Relaxed structures: Ge3Si

A uniaxial stress strained Ge3Si along [0001]. Positive strain is tensile. The atoms and the rest of the lattice relaxed, so that the only stress is the imposed one.

Ge3Si (P-6m2), relaxed in LDA (VASP):
{"group": "P-6m2", "cell": {"a": 3.944, "c": 12.934}, "sites": [["Ge", "2g", 0, 0, 0.1599], ["Ge", "2h", "1/3", "2/3", 0.0949], ["Ge", "2i", "2/3", "1/3", 0.4045], ["Si", "2g", 0, 0, 0.3443]]}

Ge3Si (P-6m2), -3% uniaxial strain along [0001], relaxed in r2SCAN (VASP):
{"group": "P-6m2", "cell": {"a": 3.974, "c": 12.59}, "sites": [["Ge", "2g", 0, 0, 0.1587], ["Ge", "2h", "1/3", "2/3", 0.0962], ["Ge", "2i", "2/3", "1/3", 0.4032], ["Si", "2g", 0, 0, 0.3453]]}

Ge3Si (P-6m2), -3% uniaxial strain along [0001], relaxed in PBEsol (GPAW):
{"group": "P-6m2", "cell": {"a": 3.989, "c": 12.609}, "sites": [["Ge", "2g", 0, 0, 0.1586], ["Ge", "2h", "1/3", "2/3", 0.0964], ["Ge", "2i", "2/3", "1/3", 0.403], ["Si", "2g", 0, 0, 0.3458]]}

Ge3Si (P-6m2), -3% uniaxial strain along [0001], relaxed in LDA (VASP):
{"group": "P-6m2", "cell": {"a": 3.967, "c": 12.546}, "sites": [["Ge", "2g", 0, 0, 0.1587], ["Ge", "2h", "1/3", "2/3", 0.0964], ["Ge", "2i", "2/3", "1/3", 0.403], ["Si", "2g", 0, 0, 0.3459]]}

Ge3Si (P-6m2), -1.5% uniaxial strain along [0001], relaxed in r2SCAN (VASP):
{"group": "P-6m2", "cell": {"a": 3.965, "c": 12.784}, "sites": [["Ge", "2g", 0, 0, 0.1594], ["Ge", "2h", "1/3", "2/3", 0.0955], ["Ge", "2i", "2/3", "1/3", 0.4039], ["Si", "2g", 0, 0, 0.3448]]}

Ge3Si (P-6m2), -1.5% uniaxial strain along [0001], relaxed in PBEsol (GPAW):
{"group": "P-6m2", "cell": {"a": 3.976, "c": 12.804}, "sites": [["Ge", "2g", 0, 0, 0.1593], ["Ge", "2h", "1/3", "2/3", 0.0956], ["Ge", "2i", "2/3", "1/3", 0.4038], ["Si", "2g", 0, 0, 0.345]]}

Ge3Si (P-6m2), -1.5% uniaxial strain along [0001], relaxed in LDA (VASP):
{"group": "P-6m2", "cell": {"a": 3.954, "c": 12.74}, "sites": [["Ge", "2g", 0, 0, 0.1594], ["Ge", "2h", "1/3", "2/3", 0.0956], ["Ge", "2i", "2/3", "1/3", 0.4038], ["Si", "2g", 0, 0, 0.345]]}

Ge3Si (P-6m2), +1.5% uniaxial strain along [0001], relaxed in r2SCAN (VASP):
{"group": "P-6m2", "cell": {"a": 3.95, "c": 13.174}, "sites": [["Ge", "2g", 0, 0, 0.1604], ["Ge", "2h", "1/3", "2/3", 0.0944], ["Ge", "2i", "2/3", "1/3", 0.405], ["Si", "2g", 0, 0, 0.3438]]}

Ge3Si (P-6m2), +1.5% uniaxial strain along [0001], relaxed in PBEsol (GPAW):
{"group": "P-6m2", "cell": {"a": 3.957, "c": 13.194}, "sites": [["Ge", "2g", 0, 0, 0.1604], ["Ge", "2h", "1/3", "2/3", 0.0944], ["Ge", "2i", "2/3", "1/3", 0.4051], ["Si", "2g", 0, 0, 0.3438]]}

Ge3Si (P-6m2), +1.5% uniaxial strain along [0001], relaxed in LDA (VASP):
{"group": "P-6m2", "cell": {"a": 3.935, "c": 13.128}, "sites": [["Ge", "2g", 0, 0, 0.1606], ["Ge", "2h", "1/3", "2/3", 0.0944], ["Ge", "2i", "2/3", "1/3", 0.4051], ["Si", "2g", 0, 0, 0.3438]]}

Ge3Si (P-6m2), +3% uniaxial strain along [0001], relaxed in r2SCAN (VASP):
{"group": "P-6m2", "cell": {"a": 3.943, "c": 13.368}, "sites": [["Ge", "2g", 0, 0, 0.1609], ["Ge", "2h", "1/3", "2/3", 0.0941], ["Ge", "2i", "2/3", "1/3", 0.4054], ["Si", "2g", 0, 0, 0.3434]]}

Ge3Si (P-6m2), +3% uniaxial strain along [0001], relaxed in PBEsol (GPAW):
{"group": "P-6m2", "cell": {"a": 3.948, "c": 13.389}, "sites": [["Ge", "2g", 0, 0, 0.1612], ["Ge", "2h", "1/3", "2/3", 0.094], ["Ge", "2i", "2/3", "1/3", 0.4055], ["Si", "2g", 0, 0, 0.3433]]}

Ge3Si (P-6m2), +3% uniaxial strain along [0001], relaxed in LDA (VASP):
{"group": "P-6m2", "cell": {"a": 3.927, "c": 13.322}, "sites": [["Ge", "2g", 0, 0, 0.1612], ["Ge", "2h", "1/3", "2/3", 0.0939], ["Ge", "2i", "2/3", "1/3", 0.4055], ["Si", "2g", 0, 0, 0.3433]]}

Ge3Si (P-6m2), +3% uniaxial strain along [0001], other dimensions held, relaxed in r2SCAN (VASP):
{"group": "P-6m2", "cell": {"a": 3.957, "c": 13.368}, "sites": [["Ge", "2g", 0, 0, 0.1608], ["Ge", "2h", "1/3", "2/3", 0.0942], ["Ge", "2i", "2/3", "1/3", 0.4052], ["Si", "2g", 0, 0, 0.3435]]}

Ge3Si (P-6m2), +3% uniaxial strain along [0001], other dimensions held, relaxed in PBEsol (GPAW):
{"group": "P-6m2", "cell": {"a": 3.967, "c": 13.389}, "sites": [["Ge", "2g", 0, 0, 0.161], ["Ge", "2h", "1/3", "2/3", 0.0941], ["Ge", "2i", "2/3", "1/3", 0.4053], ["Si", "2g", 0, 0, 0.3434]]}

Ge3Si (P-6m2), +3% uniaxial strain along [0001], other dimensions held, relaxed in LDA (VASP):
{"group": "P-6m2", "cell": {"a": 3.944, "c": 13.322}, "sites": [["Ge", "2g", 0, 0, 0.1611], ["Ge", "2h", "1/3", "2/3", 0.0941], ["Ge", "2i", "2/3", "1/3", 0.4054], ["Si", "2g", 0, 0, 0.3434]]}
